Relaxed structures: Ti3Si5C8

The amount of P in Ti3Si5C8 was varied, by putting it in place of one Si atom (site 1 of 5) in cells of 64 and 16 atoms. In each cell the atoms and the lattice relaxed.

Ti3Si5C8 (P3m1), relaxed in rSCAN (VASP):
{"group": "P3m1", "cell": {"a": 3.165, "c": 20.877}, "sites": [["C", "1a", 0, 0, 0.0883], ["C", "1a", 0, 0, 0.5967], ["C", "1b", "1/3", "2/3", 0.3426], ["C", "1b", "1/3", "2/3", 0.7163], ["C", "1b", "1/3", "2/3", 0.9698], ["C", "1c", "2/3", "1/3", 0.2261], ["C", "1c", "2/3", "1/3", 0.4779], ["C", "1c", "2/3", "1/3", 0.8342], ["Si", "1a", 0, 0, 0.505], ["Si", "1a", 0, 0, 0.9974], ["Si", "1b", "1/3", "2/3", 0.2534], ["Si", "1b", "1/3", "2/3", 0.625], ["Si", "1c", "2/3", "1/3", 0.7452], ["Ti", "1b", "1/3", "2/3", 0.87], ["Ti", "1c", "2/3", "1/3", 0.126], ["Ti", "1c", "2/3", "1/3", 0.378]]}

Ti3Si5C8 (P3m1), relaxed in r2SCAN0 (our DFT code):
{"group": "P3m1", "cell": {"a": 3.157, "c": 20.77}, "sites": [["C", "1a", 0, 0, 0.0889], ["C", "1a", 0, 0, 0.5966], ["C", "1b", "1/3", "2/3", 0.3429], ["C", "1b", "1/3", "2/3", 0.7165], ["C", "1b", "1/3", "2/3", 0.9696], ["C", "1c", "2/3", "1/3", 0.2258], ["C", "1c", "2/3", "1/3", 0.4774], ["C", "1c", "2/3", "1/3", 0.8348], ["Si", "1a", 0, 0, 0.5048], ["Si", "1a", 0, 0, 0.9976], ["Si", "1b", "1/3", "2/3", 0.2535], ["Si", "1b", "1/3", "2/3", 0.625], ["Si", "1c", "2/3", "1/3", 0.7453], ["Ti", "1b", "1/3", "2/3", 0.8698], ["Ti", "1c", "2/3", "1/3", 0.1259], ["Ti", "1c", "2/3", "1/3", 0.3776]]}

P substituting for Si (site 1 of 5) in Ti3Si5C8 (P3m1), 5% P, spin-polarized, relaxed in r2SCAN (our DFT code):
{"group": "P3m1", "cell": {"a": 6.323, "c": 20.951}, "sites": [["C", "1a", 0, 0, 0.3426], ["C", "1a", 0, 0, 0.713], ["C", "1a", 0, 0, 0.97], ["C", "1b", "1/3", "2/3", 0.0882], ["C", "1b", "1/3", "2/3", 0.5964], ["C", "1c", "2/3", "1/3", 0.2265], ["C", "1c", "2/3", "1/3", 0.481], ["C", "1c", "2/3", "1/3", 0.8339], ["C", "3d", 0, 0.5, 0.9696], ["C", "3d", 0.1657, 0.3314, 0.8332], ["C", "3d", 0.1667, 0.3334, 0.478], ["C", "3d", 0.1667, 0.3335, 0.2269], ["C", "3d", 0.3245, 0.1623, 0.5973], ["C", "3d", 0.3332, 0.1666, 0.0882], ["C", "3d", 0.5001, 0.0001, 0.7158], ["C", "3d", 0.5008, 0.0016, 0.3429], ["P", "1a", 0, 0, 0.6259], ["Si", "1a", 0, 0, 0.2531], ["Si", "1b", "1/3", "2/3", 0.5041], ["Si", "1b", "1/3", "2/3", 0.9976], ["Si", "1c", "2/3", "1/3", 0.7459], ["Si", "3d", 0.0051, 0.5026, 0.626], ["Si", "3d", 0.1678, 0.3357, 0.7456], ["Si", "3d", 0.331, 0.1655, 0.504], ["Si", "3d", 0.3334, 0.1667, 0.9977], ["Si", "3d", 0.5002, 0.0004, 0.2532], ["Ti", "1a", 0, 0, 0.871], ["Ti", "1c", "2/3", "1/3", 0.1258], ["Ti", "1c", "2/3", "1/3", 0.3783], ["Ti", "3d", 0.0001, 0.5, 0.8703], ["Ti", "3d", 0.1666, 0.3331, 0.3769], ["Ti", "3d", 0.1667, 0.3334, 0.1259]]}

P substituting for Si (site 1 of 5) in Ti3Si5C8 (P3m1), 5% P, spin-polarized, relaxed in PBEsol (our DFT code):
{"group": "P3m1", "cell": {"a": 6.307, "c": 20.881}, "sites": [["C", "1a", 0, 0, 0.3426], ["C", "1a", 0, 0, 0.7129], ["C", "1a", 0, 0, 0.97], ["C", "1b", "1/3", "2/3", 0.0886], ["C", "1b", "1/3", "2/3", 0.5962], ["C", "1c", "2/3", "1/3", 0.2262], ["C", "1c", "2/3", "1/3", 0.4809], ["C", "1c", "2/3", "1/3", 0.8344], ["C", "3d", 0, 0.5, 0.9696], ["C", "3d", 0.1656, 0.3313, 0.8337], ["C", "3d", 0.1667, 0.3334, 0.4776], ["C", "3d", 0.1668, 0.3335, 0.2267], ["C", "3d", 0.3239, 0.1619, 0.5972], ["C", "3d", 0.3331, 0.1665, 0.0886], ["C", "3d", 0.5001, 0.0002, 0.716], ["C", "3d", 0.501, 0.0019, 0.3429], ["P", "1a", 0, 0, 0.6255], ["Si", "1a", 0, 0, 0.2529], ["Si", "1b", "1/3", "2/3", 0.5036], ["Si", "1b", "1/3", "2/3", 0.9976], ["Si", "1c", "2/3", "1/3", 0.7458], ["Si", "3d", 0.0046, 0.5023, 0.6256], ["Si", "3d", 0.1677, 0.3354, 0.7455], ["Si", "3d", 0.3308, 0.1654, 0.5036], ["Si", "3d", 0.3335, 0.1667, 0.9977], ["Si", "3d", 0.5003, 0.0005, 0.253], ["Ti", "1a", 0, 0, 0.8714], ["Ti", "1c", "2/3", "1/3", 0.126], ["Ti", "1c", "2/3", "1/3", 0.3787], ["Ti", "3d", 0.0001, 0.5001, 0.8706], ["Ti", "3d", 0.1666, 0.3332, 0.3769], ["Ti", "3d", 0.1667, 0.3334, 0.1263]]}

P substituting for Si (site 1 of 5) in Ti3Si5C8 (P3m1), 20% P, spin-polarized, relaxed in r2SCAN (our DFT code):
16
Lattice="3.1539 0 0 -1.5769 2.7313 0 0 0 20.9274" pbc="T T T"
C 0 0 1.842
Ti 1.577 0.91 2.634
C 1.577 0.91 4.752
Si 0 1.821 5.303
C 0 1.821 7.184
Ti 1.577 0.91 7.907
C 1.577 0.91 10.078
Si 0 0 10.545
C 0 0 12.537
P 0 1.821 13.124
C 0 1.821 14.911
Si 1.577 0.91 15.58
C 1.577 0.91 17.393
Ti 0 1.821 18.209
C 0 1.821 20.285
Si 0 0 20.872

P substituting for Si (site 1 of 5) in Ti3Si5C8 (P3m1), 20% P, spin-polarized, relaxed in PBEsol (our DFT code):
16
Lattice="3.145 0 0 -1.5725 2.7236 0 0 0 20.8497" pbc="T T T"
C 0 0 1.841
Ti 1.572 0.908 2.631
C 1.572 0.908 4.735
Si 0 1.816 5.28
C 0 1.816 7.163
Ti 1.572 0.908 7.881
C 1.572 0.908 10.035
Si 0 0 10.498
C 0 0 12.491
P 0 1.816 13.067
C 0 1.816 14.854
Si 1.572 0.908 15.516
C 1.572 0.908 17.338
Ti 0 1.816 18.147
C 0 1.816 20.204
Si 0 0 20.795

P substituting for Si (site 1 of 5) in Ti3Si5C8 (P3m1), 20% P, spin-polarized, relaxed in rSCAN (VASP):
16
Lattice="3.15 0 0 -1.575 2.728 0 0 0 20.9044" pbc="T T T"
C 0 0 1.837
Ti 1.575 0.909 2.631
C 1.575 0.909 4.748
Si 0 1.819 5.298
C 0 1.819 7.176
Ti 1.575 0.909 7.903
C 1.575 0.909 10.071
Si 0 0 10.536
C 0 0 12.525
P 0 1.819 13.11
C 0 1.819 14.891
Si 1.575 0.909 15.561
C 1.575 0.909 17.369
Ti 0 1.819 18.188
C 0 1.819 20.264
Si 0 0 20.847

P substituting for Si (site 1 of 5) in Ti3Si5C8 (P3m1), 20% P, spin-polarized, relaxed in r2SCAN0 (our DFT code):
16
Lattice="3.1481 0 0 -1.5741 2.7264 0 0 0 20.7132" pbc="T T T"
C 0 0 1.827
Ti 1.574 0.909 2.603
C 1.574 0.909 4.696
Si 0 1.818 5.258
C 0 1.818 7.128
Ti 1.574 0.909 7.842
C 1.574 0.909 9.972
Si 0 0 10.461
C 0 0 12.422
P 0 1.818 12.974
C 0 1.818 14.761
Si 1.574 0.909 15.399
C 1.574 0.909 17.223
Ti 0 1.818 18.004
C 0 1.818 20.062
Si 0 0 20.652
